Computed properties of Li3NbS2Se2 (Cc)

This crystal was derived from Ag3NbS2Se2 (Cmm2) by replacing Ag by Li, then rearranging the S and Se atoms into a pattern of space group Cc.

How was it computed?
Structure relaxed by HSE06 in the program VASP. Relaxed separately: r2SCAN (VASP) and the machine-learned potential MACE-MPA-0+D3(BJ).

Computing times, on virtual CPUs of a shared Intel Xeon server
Method | k-points | One run
HSE06 (VASP) | 2×2×2 | 6.6 min on 16 CPUs
r2SCAN (VASP) | 4×4×4 | 4.7 min on 8 CPUs
rSCAN (VASP) | 4×4×4 | 12 min on 2 CPUs
HLE17 (VASP) | 4×4×4 | 45 min on 4 CPUs
PBE0 (VASP) | 2×2×2 | 4.3 min on 12 CPUs
MACE-MPA-0+D3(BJ) | n/a | under 1 s on 1 CPU
One run is the wall time to compute the 16-atom cell from scratch, at fixed geometry with those k-points, plus any analysis of its bands, orbitals and charges, which differs between methods. Semilocal runs correct the energies, forces and stresses of HSE06 (VASP) for a coarse k-mesh, and a single run's time leaves them out.

The formation energy's elemental references include the S8 molecule. The HSE06 k-mesh is coarse, which can put its gap about 0.05 eV off.

Where are the atoms?
{"space_group": "Cc (No. 9)", "abc_angstrom": [14.872, 8.729, 8.735], "angles": [90, 123.96, 90], "sites": [["S", "4a", 0.3946, 0.0379, 0.648], ["Se", "4a", 0.3879, 0.5274, 0.1433], ["S", "4a", 0.1026, 0.7483, 0.0616], ["Se", "4a", 0.1153, 0.2502, 0.1395], ["Nb", "4a", 0, 0.2505, 0.2496], ["Li", "4a", 0.2501, 0.2408, 0.5061], ["Li", "4a", 0.0044, 0.006, 0.5062], ["Li", "4a", 0.4958, 0.0042, 0.9963]]}

What does the calculation predict?
Property | Method and value
Band gap (eV) | HSE06 gives 3.41, r2SCAN gives 2.74
Formation energy (eV/atom) | HSE06 gives −1.208, r2SCAN gives −1.259, MACE-MPA-0+D3(BJ) gives −1.052
Volume per atom (Å³) | HSE06 gives 29.39, r2SCAN gives 29.03, MACE-MPA-0+D3(BJ) gives 27.40
Harmonic-mean electron mass (m_e) | r2SCAN gives 1.764

In HSE06 the gap is nearly direct in this ordered cell; the valence edge is mainly Se p and S p; the conduction edge is mainly Nb d.

What is known of its stability?
At 0 K, MACE-MPA-0+D3(BJ) finds a vibration that is very soft or unstable.